Relaxed structures: Sc3N2

In Sc3N2, one N atom in 14 was replaced by C or P. All runs used one cell of 35 atoms, in which the atoms and the lattice relaxed.

C substituting for N in Sc3N2 (P-3m1), 1 in 14, relaxed in r2SCAN:
{"group": "P3", "cell": {"a": 8.517, "c": 7.943}, "sites": [["C", "1c", "2/3", "1/3", 0.8273], ["N", "1b", "1/3", "2/3", 0.1691], ["N", "3d", 0.0481, 0.2379, 0.1699], ["N", "3d", 0.0977, 0.4768, 0.8308], ["N", "3d", 0.2355, 0.1899, 0.8306], ["N", "3d", 0.4755, 0.3812, 0.171], ["Sc", "1a", 0, 0, 0], ["Sc", "1b", "1/3", "2/3", 0.6873], ["Sc", "1c", "2/3", "1/3", 0.313], ["Sc", "3d", 0.0462, 0.2377, 0.6878], ["Sc", "3d", 0.0955, 0.4759, 0.3129], ["Sc", "3d", 0.1428, 0.714, 0], ["Sc", "3d", 0.2383, 0.1903, 0.3132], ["Sc", "3d", 0.4284, 0.1428, 0.9996], ["Sc", "3d", 0.4742, 0.3815, 0.6853]]}

C substituting for N in Sc3N2 (P-3m1), 1 in 14, relaxed in PBEsol:
{"group": "P3", "cell": {"a": 8.452, "c": 7.874}, "sites": [["C", "1c", "2/3", "1/3", 0.8271], ["N", "1b", "1/3", "2/3", 0.1696], ["N", "3d", 0.048, 0.2379, 0.1703], ["N", "3d", 0.0975, 0.4767, 0.8303], ["N", "3d", 0.2358, 0.19, 0.8301], ["N", "3d", 0.4756, 0.3811, 0.1714], ["Sc", "1a", 0, 0, 0], ["Sc", "1b", "1/3", "2/3", 0.6868], ["Sc", "1c", "2/3", "1/3", 0.3134], ["Sc", "3d", 0.0462, 0.2378, 0.6874], ["Sc", "3d", 0.0956, 0.476, 0.3133], ["Sc", "3d", 0.1428, 0.714, 0], ["Sc", "3d", 0.2382, 0.1904, 0.3136], ["Sc", "3d", 0.4281, 0.1425, 0.9999], ["Sc", "3d", 0.4741, 0.3815, 0.6847]]}

P substituting for N in Sc3N2 (P-3m1), 1 in 14, relaxed in r2SCAN:
{"group": "P3", "cell": {"a": 8.6, "c": 7.974}, "sites": [["N", "1a", 0, 0, 0.8289], ["N", "3d", 0.045, 0.8119, 0.1662], ["N", "3d", 0.1421, 0.4271, 0.8268], ["N", "3d", 0.429, 0.2851, 0.8284], ["N", "3d", 0.4759, 0.1026, 0.1674], ["P", "1b", "1/3", "2/3", 0.1889], ["Sc", "1a", 0, 0, 0.3099], ["Sc", "1b", "1/3", "2/3", 0.6865], ["Sc", "1c", "2/3", "1/3", 0.001], ["Sc", "3d", 0.046, 0.8094, 0.6878], ["Sc", "3d", 0.0854, 0.6172, 0.9946], ["Sc", "3d", 0.1154, 0.3958, 0.3257], ["Sc", "3d", 0.2374, 0.047, 0.9995], ["Sc", "3d", 0.4298, 0.2948, 0.3104], ["Sc", "3d", 0.476, 0.0958, 0.6882]]}

P substituting for N in Sc3N2 (P-3m1), 1 in 14, relaxed in PBEsol:
{"group": "P3", "cell": {"a": 8.535, "c": 7.902}, "sites": [["N", "1b", "1/3", "2/3", 0.8287], ["N", "3d", 0.0482, 0.8105, 0.828], ["N", "3d", 0.0997, 0.6214, 0.1668], ["N", "3d", 0.2314, 0.0404, 0.1681], ["N", "3d", 0.4756, 0.094, 0.8265], ["P", "1c", "2/3", "1/3", 0.1897], ["Sc", "1a", 0, 0, 0.0005], ["Sc", "1b", "1/3", "2/3", 0.3101], ["Sc", "1c", "2/3", "1/3", 0.6862], ["Sc", "3d", 0.0387, 0.8019, 0.3103], ["Sc", "3d", 0.0968, 0.6206, 0.6877], ["Sc", "3d", 0.1431, 0.4293, 0.9992], ["Sc", "3d", 0.2375, 0.0468, 0.6878], ["Sc", "3d", 0.4184, 0.2837, 0.9945], ["Sc", "3d", 0.4483, 0.0618, 0.3261]]}
